Crystal record: MgMo4Ir5 (P4/mmm)

The starting structure is a calculated one from the Alexandria database (agm006119715).

Our DFT code relaxed the cell in r2SCAN, with our DFT code's soft PAW datasets, plane waves to 500 eV, Gaussian smearing of 0.1 eV. That geometry also served for the hybrid HSE06 (our DFT code). A copy was also relaxed with PBEsol (our DFT code) and the machine-learned potential SevenNet-l3i5.

Computing times, on virtual CPUs of a shared AMD EPYC server
Method | k-points | One run
r2SCAN (our DFT code) | 11×11×2 | 64 s on 1 CPU
r2SCAN (VASP) | 11×11×2 | not given
PBEsol (our DFT code) | 11×11×2 | 37 s on 1 CPU
r2SCAN+SOC (our DFT code) | 11×11×2 | 66 s on 2 CPUs
HSE06 (our DFT code) | 10×10×2 | 71 s on 6 CPUs
HSE03 (our DFT code) | 10×10×2 | 38 s on 6 CPUs
SevenNet-l3i5 | n/a | under 1 s on 1 CPU
One run is the wall time to compute the 10-atom cell from scratch, at fixed geometry with those k-points, plus any analysis of its bands, orbitals and charges, which differs between methods.

HSE06 tends to make a metal's bands too wide and its moments too large, so a GGA is often nearer to measurement. The density of states is a broadened average over interpolated bands, and can be 20% or more from the value at the Fermi level itself.

Property | r2SCAN | HSE06 | PBEsol | SevenNet-l3i5
Formation energy (eV/atom) | −0.334 | n/a | −0.314 | −0.312
Volume per atom (Å³) | 14.79 | n/a | 14.61 | 15.29
Bulk modulus (GPa) | n/a | n/a | 274 | 243
Density of states at E_F (states/eV per atom) | 0.50 | 0.41 | 0.54 | n/a
Shear modulus (GPa) | n/a | n/a | 158 | 98
Debye temperature from elasticity (K) | n/a | n/a | 431 | 346
Highest phonon at Γ (cm⁻¹) | n/a | n/a | 307 | 268

It has no band gap in r2SCAN, and the states at the Fermi level are mainly Mo d and Ir d. It has none in HSE06 or HSE03 either.

At 0 K, PBEsol finds no imaginary vibration at the zone centre, though SevenNet-l3i5 finds it unstable, with imaginary vibration in a supercell of 40 atoms (down to 58i cm⁻¹).

data_MgMo4Ir5
_symmetry_space_group_name_H-M 'P4/mmm'
_symmetry_Int_Tables_number 123
_cell_length_a 2.787
_cell_length_b 2.787
_cell_length_c 19.043
_cell_angle_alpha 90
_cell_angle_beta 90
_cell_angle_gamma 90
loop_
_atom_site_label
_atom_site_fract_x
_atom_site_fract_y
_atom_site_fract_z
Mg1 0 0 0
Mo1 0 0 0.1954
Mo2 0 0 0.3985
Ir1 0.5 0.5 0.5
Ir2 0.5 0.5 0.1011
Ir3 0.5 0.5 0.2989